Relaxed structures: CuO

In CuO, one Cu atom in 16 was replaced by Ga, Ag or Au. All runs used one cell of 32 atoms, in which the atoms and the lattice relaxed.

CuO (P42/mmc), relaxed in HISS:
{"group": "P4_2/mmc", "cell": {"a": 2.902, "c": 5.089}, "sites": [["Cu", "2d", 0, 0.5, 0.5], ["O", "2e", 0, 0, 0.25]]}

Ga substituting for Cu in CuO (P42/mmc), 1 in 16, relaxed in r2SCAN:
{"group": "Fmmm", "cell": {"a": 10.307, "b": 11.555, "c": 11.631}, "sites": [["Cu", "4a", 0, 0, 0], ["Cu", "8c", 0, 0.25, 0.25], ["Cu", "8h", 0, 0.2492, 0.5], ["Cu", "8i", 0, 0, 0.2497], ["Cu", "32p", 0.2482, 0.1239, 0.1256], ["Ga", "4b", 0, 0, 0.5], ["O", "16o", 0.1241, 0.1239, 0], ["O", "16o", 0.1247, 0.1227, 0.5], ["O", "32p", 0.1247, 0.1251, 0.2511]]}

Ga substituting for Cu in CuO (P42/mmc), 1 in 16, relaxed in PBEsol:
{"group": "Fmmm", "cell": {"a": 10.246, "b": 11.564, "c": 11.619}, "sites": [["Cu", "4a", 0, 0, 0], ["Cu", "8c", 0, 0.25, 0.25], ["Cu", "8h", 0, 0.2491, 0.5], ["Cu", "8i", 0, 0, 0.2506], ["Cu", "32p", 0.2479, 0.1239, 0.1256], ["Ga", "4b", 0, 0, 0.5], ["O", "16o", 0.1239, 0.1239, 0], ["O", "16o", 0.1256, 0.1239, 0.5], ["O", "32p", 0.1247, 0.1251, 0.2513]]}

Ga substituting for Cu in CuO (P42/mmc), 1 in 16, relaxed in HSE06:
{"group": "Fmmm", "cell": {"a": 10.275, "b": 11.606, "c": 11.792}, "sites": [["Cu", "4a", 0, 0, 0], ["Cu", "8c", 0, 0.25, 0.25], ["Cu", "8h", 0, 0.2485, 0.5], ["Cu", "8i", 0, 0, 0.2492], ["Cu", "32p", 0.2481, 0.1228, 0.1257], ["Ga", "4b", 0, 0, 0.5], ["O", "16o", 0.1231, 0.1213, 0], ["O", "16o", 0.1253, 0.1216, 0.5], ["O", "32p", 0.1243, 0.1251, 0.251]]}

Ga substituting for Cu in CuO (P42/mmc), 1 in 16, relaxed in HISS (doubtful: the cells may differ in a second way, such as a distortion that only some of them made, so their differences needn't come from the stated change):
{"group": "Fmmm", "cell": {"a": 10.461, "b": 10.907, "c": 12.436}, "sites": [["Cu", "4a", 0, 0, 0], ["Cu", "8c", 0, 0.25, 0.25], ["Cu", "8h", 0, 0.2485, 0], ["Cu", "8i", 0, 0, 0.2484], ["Cu", "32p", 0.2478, 0.1258, 0.1261], ["Ga", "4b", 0, 0, 0.5], ["O", "16o", 0.1153, 0.1239, 0], ["O", "16o", 0.1174, 0.1288, 0.5], ["O", "32p", 0.1154, 0.1249, 0.2513]]}

Ag substituting for Cu in CuO (P42/mmc), 1 in 16, relaxed in r2SCAN:
{"group": "Fmmm", "cell": {"a": 10.245, "b": 11.509, "c": 11.898}, "sites": [["Ag", "4b", 0, 0, 0.5], ["Cu", "4a", 0, 0, 0], ["Cu", "8c", 0, 0.25, 0.25], ["Cu", "8h", 0, 0.249, 0.5], ["Cu", "8i", 0, 0, 0.2404], ["Cu", "32p", 0.2487, 0.1259, 0.1292], ["O", "16n", 0.1248, 0, 0.1185], ["O", "16n", 0.1328, 0, 0.3508], ["O", "32p", 0.1239, 0.249, 0.3749]]}

Ag substituting for Cu in CuO (P42/mmc), 1 in 16, relaxed in PBEsol:
{"group": "Fmmm", "cell": {"a": 10.194, "b": 11.534, "c": 11.84}, "sites": [["Ag", "4b", 0, 0, 0.5], ["Cu", "4a", 0, 0, 0], ["Cu", "8c", 0, 0.25, 0.25], ["Cu", "8h", 0, 0.2494, 0.5], ["Cu", "8i", 0, 0, 0.2412], ["Cu", "32p", 0.2488, 0.126, 0.1289], ["O", "16n", 0.1252, 0, 0.1199], ["O", "16n", 0.1309, 0, 0.3555], ["O", "32p", 0.1239, 0.2492, 0.3748]]}

Ag substituting for Cu in CuO (P42/mmc), 1 in 16, relaxed in HSE06:
{"group": "Fmmm", "cell": {"a": 10.201, "b": 11.558, "c": 12.062}, "sites": [["Ag", "4b", 0, 0, 0.5], ["Cu", "4a", 0, 0, 0], ["Cu", "8c", 0, 0.25, 0.25], ["Cu", "8h", 0, 0.2479, 0.5], ["Cu", "8i", 0, 0, 0.2403], ["Cu", "32p", 0.2483, 0.1263, 0.1293], ["O", "16n", 0.1252, 0, 0.1164], ["O", "16n", 0.1356, 0, 0.3465], ["O", "32p", 0.1238, 0.2484, 0.3748]]}

Ag substituting for Cu in CuO (P42/mmc), 1 in 16, relaxed in HISS (doubtful: the cells may differ in a second way, such as a distortion that only some of them made, so their differences needn't come from the stated change):
{"group": "Fmmm", "cell": {"a": 10.45, "b": 10.86, "c": 12.658}, "sites": [["Ag", "4b", 0, 0, 0.5], ["Cu", "4a", 0, 0, 0], ["Cu", "8c", 0, 0.25, 0.25], ["Cu", "8h", 0, 0.247, 0], ["Cu", "8i", 0, 0, 0.2458], ["Cu", "32p", 0.2476, 0.1254, 0.1282], ["O", "16n", 0.132, 0, 0.1219], ["O", "16n", 0.1398, 0, 0.3576], ["O", "32p", 0.1337, 0.2484, 0.3749]]}

Au substituting for Cu in CuO (P42/mmc), 1 in 16, relaxed in r2SCAN:
{"group": "Fmmm", "cell": {"a": 10.29, "b": 11.617, "c": 11.749}, "sites": [["Au", "4b", 0, 0, 0.5], ["Cu", "4a", 0, 0, 0], ["Cu", "8c", 0, 0.25, 0.25], ["Cu", "8h", 0, 0.2499, 0.5], ["Cu", "8i", 0, 0, 0.2414], ["Cu", "32p", 0.2488, 0.1265, 0.1264], ["O", "16n", 0.1268, 0, 0.1207], ["O", "16n", 0.1273, 0, 0.3642], ["O", "32p", 0.124, 0.2494, 0.3748]]}

Au substituting for Cu in CuO (P42/mmc), 1 in 16, relaxed in PBEsol:
{"group": "Fmmm", "cell": {"a": 10.223, "b": 11.614, "c": 11.747}, "sites": [["Au", "4b", 0, 0, 0.5], ["Cu", "4a", 0, 0, 0], ["Cu", "8c", 0, 0.25, 0.25], ["Cu", "8h", 0, 0.2492, 0.5], ["Cu", "8i", 0, 0, 0.2416], ["Cu", "32p", 0.2488, 0.1265, 0.1264], ["O", "16n", 0.1268, 0, 0.1208], ["O", "16n", 0.1273, 0, 0.3644], ["O", "32p", 0.124, 0.2494, 0.3748]]}

Au substituting for Cu in CuO (P42/mmc), 1 in 16, relaxed in HSE06:
{"group": "Fmmm", "cell": {"a": 10.276, "b": 11.75, "c": 11.786}, "sites": [["Au", "4b", 0, 0, 0.5], ["Cu", "4a", 0, 0, 0], ["Cu", "8c", 0, 0.25, 0.25], ["Cu", "8h", 0, 0.2497, 0], ["Cu", "8i", 0, 0, 0.2438], ["Cu", "32p", 0.2485, 0.1269, 0.1241], ["O", "16n", 0.1267, 0, 0.1195], ["O", "16n", 0.1275, 0, 0.3705], ["O", "32p", 0.1239, 0.2496, 0.3751]]}

Au substituting for Cu in CuO (P42/mmc), 1 in 16, relaxed in HISS:
{"group": "Fmmm", "cell": {"a": 10.226, "b": 11.704, "c": 11.73}, "sites": [["Au", "4b", 0, 0, 0.5], ["Cu", "4a", 0, 0, 0], ["Cu", "8c", 0, 0.25, 0.25], ["Cu", "8h", 0, 0.249, 0], ["Cu", "8i", 0, 0, 0.2447], ["Cu", "32p", 0.2479, 0.1274, 0.1221], ["O", "16n", 0.1256, 0, 0.1147], ["O", "16n", 0.1292, 0, 0.3744], ["O", "32p", 0.1235, 0.2492, 0.3753]]}
